Relaxed structures: Ga4PAsSb2

A uniaxial stress strained Ga4PAsSb2 along [100]. Positive strain is tensile. Indices refer to the conventional cell of the ordered crystal (P1). The atoms and the rest of the lattice relaxed, so that the only stress is the imposed one.

Ga4PAsSb2 (P1), relaxed in PBE (VASP):
16
Lattice="7.2431 0.0001 -0.0025 2.4313 4.1965 -6.8397 -2.4339 4.1904 6.8359" pbc="T T T"
Ga 2.619 4.203 -6.753
P 4.886 4.195 -5.939
Ga 4.963 4.271 -3.465
Ga 8.336 2.248 -3.375
Ga 1.267 6.164 -3.337
Sb 3.61 2.137 -2.573
P 7.243 4.242 -2.584
As 3.626 6.236 -2.566
Ga 0.064 4.19 -0.142
Ga 3.53 6.349 -0.026
Ga 3.518 2.028 0.078
As 2.391 4.186 0.802
Sb 6.037 6.307 0.831
Sb 6.055 2.087 0.868
Ga 2.275 4.095 3.332
Sb 4.8 4.167 4.283

Ga4PAsSb2 (P1), +0.75% uniaxial strain along [100], relaxed in PBE (VASP):
16
Lattice="7.2974 -0.0003 -0.0127 2.4587 4.1878 -6.836 -2.4619 4.1806 6.8314" pbc="T T T"
Ga 2.652 4.193 -6.748
P 4.929 4.186 -5.94
Ga 5.008 4.26 -3.466
Ga 8.405 2.242 -3.384
Ga 1.283 6.151 -3.337
Sb 3.635 2.133 -2.577
P 7.301 4.233 -2.592
As 3.653 6.222 -2.571
Ga 0.068 4.181 -0.14
Ga 3.558 6.334 -0.03
Ga 3.545 2.024 0.074
As 2.404 4.177 0.799
Sb 6.077 6.294 0.818
Sb 6.096 2.081 0.854
Ga 2.291 4.086 3.33
Sb 4.829 4.157 4.27

Ga4PAsSb2 (P1), +1.5% uniaxial strain along [100], relaxed in PBE (VASP):
16
Lattice="7.3517 -0.0008 -0.0224 2.4857 4.179 -6.8325 -2.4893 4.1711 6.8273" pbc="T T T"
Ga 2.684 4.184 -6.744
P 4.972 4.178 -5.94
Ga 5.052 4.25 -3.466
Ga 8.474 2.236 -3.392
Ga 1.299 6.138 -3.337
Sb 3.661 2.13 -2.581
P 7.359 4.224 -2.6
As 3.68 6.207 -2.575
Ga 0.071 4.172 -0.138
Ga 3.585 6.32 -0.035
Ga 3.573 2.021 0.071
Sb 6.137 2.074 0.841
As 2.418 4.168 0.796
Sb 6.117 6.281 0.805
Ga 2.306 4.077 3.327
Sb 4.858 4.146 4.257

Ga4PAsSb2 (P1), +2.25% uniaxial strain along [100], relaxed in PBE (VASP):
16
Lattice="7.4061 -0.0012 -0.0318 2.5122 4.1702 -6.8295 -2.5163 4.1622 6.8241" pbc="T T T"
Ga 2.716 4.175 -6.741
P 5.014 4.169 -5.941
Ga 5.096 4.24 -3.467
Ga 8.543 2.23 -3.401
Ga 1.315 6.125 -3.336
Sb 3.686 2.126 -2.585
P 7.416 4.214 -2.607
As 3.707 6.193 -2.579
Ga 0.073 4.164 -0.136
Ga 3.613 6.306 -0.039
Ga 3.601 2.017 0.067
Sb 6.179 2.068 0.829
As 2.432 4.16 0.793
Sb 6.158 6.269 0.794
Ga 2.321 4.069 3.325
Sb 4.887 4.136 4.246

Ga4PAsSb2 (P1), +2.25% uniaxial strain along [100], other dimensions held, relaxed in PBE (VASP):
16
Lattice="7.406 0.0001 -0.0027 2.486 4.1967 -6.8399 -2.4887 4.1905 6.836" pbc="T T T"
Ga 2.687 4.202 -6.749
P 4.991 4.197 -5.941
Ga 5.081 4.269 -3.457
Ga 8.531 2.246 -3.375
Ga 1.301 6.165 -3.338
Sb 3.678 2.139 -2.579
P 7.407 4.242 -2.585
As 3.698 6.236 -2.572
Ga 0.072 4.19 -0.133
Ga 3.615 6.349 -0.023
Ga 3.602 2.03 0.081
As 2.437 4.186 0.804
Sb 6.164 6.311 0.822
Sb 6.183 2.082 0.858
Ga 2.336 4.097 3.344
Sb 4.906 4.166 4.279
